Li3Zr3PdPt2Ga3 (Imm2)

Li3Zr3PdPt2Ga3 was derived from LiZrPtGa (F-43m) by replacing 33.3% of the Pt by Pd in an ordered pattern.

Our DFT code relaxed the cell in r2SCAN, with our DFT code's soft PAW datasets, plane waves to 500 eV, Gaussian smearing of 0.02 eV. That geometry also served for G0W0@PBEsol (VASP). A copy was also relaxed with PBEsol (our DFT code) and the machine-learned potential PET-OMat-S+D3(BJ).

Computing times, on virtual CPUs of a shared AMD EPYC server
Method | k-points | One run
r2SCAN (our DFT code) | 5×5×5 | 84 s on 1 CPU
PBEsol (our DFT code) | 5×5×5 | 44 s on 1 CPU
r2SCAN+D3(BJ)-ATM (our DFT code) | 5×5×5 | 44 s on 1 CPU
MS-B86bl (VASP) | 5×5×5 | not given
HSE06 (our DFT code) | 3×3×3 | 62 s on 1 CPU
DD-PBE0 (VASP) | 3×3×3 | not given
G0W0@PBEsol (VASP) | 4×4×4 | not given
evGW0@r2SCAN (VASP) | 2×2×2 | not given
PET-OMat-S+D3(BJ) | n/a | under 1 s on 1 CPU
One run is the wall time to compute the 12-atom cell from scratch, at fixed geometry with those k-points, plus any analysis of its bands, orbitals and charges, which differs between methods. One run of DD-PBE0 (VASP) leaves out the run for its permittivity.

The G0W0@PBEsol gap is rough, as its basis and k-mesh aren't fully converged. Spin-orbit coupling is left out of the properties listed below, though the crystal holds Pt.

Property | r2SCAN | G0W0@PBEsol | PBEsol | PET-OMat-S+D3(BJ)
Band gap (eV) | 1.25 | 1.40 | 1.19 | n/a
Formation energy (eV/atom) | −0.845 | n/a | −0.800 | −0.825
Volume per atom (Å³) | 15.68 | n/a | 15.38 | 15.32
Bulk modulus (GPa) | n/a | n/a | 137 | 135
Shear modulus (GPa) | n/a | n/a | 68 | 67
Debye temperature from elasticity (K) | n/a | n/a | 367 | 364

In r2SCAN the gap is nearly direct in this ordered cell. The self-consistent evGW0@r2SCAN in the program VASP gives a band gap of 1.55 eV.

At 0 K, r2SCAN finds no imaginary vibration at the zone centre.

Orthorhombic, Imm2 (No. 44), with a = 4.459 Å, b = 13.377 Å, c = 6.307 Å
Li 2a (0, 0, 0.999), 4d (0, 0.3323, 0.000)
Ga 2b (0, 1/2, 0.247), 4d (0, 0.1658, 0.251)
Zr 2b (1/2, 0, 0.250), 4d (0, 0.1665, 0.750)
Pd 2a (0, 0, 0.499)
Pt 4d (0, 0.3331, 0.500)